Trigonal PrNi12C6 from first principles

The starting structure is that of NdFe12B6 (R-3m), with Nd replaced by Pr, Fe replaced by Ni, and B replaced by C.

Method
VASP relaxed the atoms and the lattice in PBE, with PBE PAW potentials (C, Ni_pv, Pr_3), a 520 eV cutoff, Gaussian smearing of 0.1 eV and 5×5×5 k-points along the computed cell's own vectors. The spins are collinear and spin–orbit coupling is left out, so no moment has an orbital part. An atom's moment is the part within a sphere round it, so the atoms' moments needn't add up to the cell's.

Computing times, on virtual CPUs of a shared server
Method | k-points | Work | Runs | Total CPU time
PBE (VASP) | 5×5×5 | 1 cell of 19 atoms, relaxed | 4 | 2.8 h
A total includes any relaxation, mostly from another method's geometry, and further runs for band edges, spin states, other properties or references, whose cells and meshes can differ.

A machine-learned potential finds that the relaxed structure, once disturbed, distorts and gains about 5 meV per atom or more. The 4f electrons of Pr are frozen in the core, as in Pr³⁺, so no computed moment includes theirs. By Hund's rules the free ion has 3.2 μB, from spin and orbit together, and a crystal's field can lower that. The PBE formation energy is against the pure elements, each relaxed by the same method, and has no fitted corrections. In a test on known compounds, such values lay typically 0.05 eV per atom from measured enthalpies, and over 0.18 in one case of ten.

Structure
The crystal is trigonal, R-3m (No. 166, hexagonal axes), with a = 9.365 Å, c = 7.468 Å. These and the sites are of the conventional cell, and the computed one has 19 atoms.

Element | Site | Position | Spin moment in PBE, without the 4f electrons of Pr (μB)
C | 18h | 0.1957, 0.3915, 0.0311 | 0.00
Ni | 18g | 0, 0.3708, 1/2 | 0.00
Ni | 18h | 0.0910, 0.1820, 0.3708 | 0.00
Pr | 3a | 0, 0, 0 | 0.00

Results
Property | Method and value
Net spin moment of the 19-atom cell, without the 4f electrons of Pr | PBE gives 0.00 μB
Formation energy | PBE gives 0.125 eV/atom
Volume | PBE gives 9.95 Å³ per atom

In PBE the state given has no atom with a moment of 0.1 μB or more, and no gap or one of under 0.1 eV. Its spins started with sizes of 1.5 μB on Ni. The crystal was first relaxed from a start with parallel spins, and two other patterns of signs were then tried at that geometry. Both ended with much the same moments as the first. An order that wasn't tried may lie lower. The relaxation kept the symmetry of the atoms and their starting spins. Any distortions of under 0.02 Å were then averaged out.

As the formation energy is positive, the crystal is unstable against its elements in this method.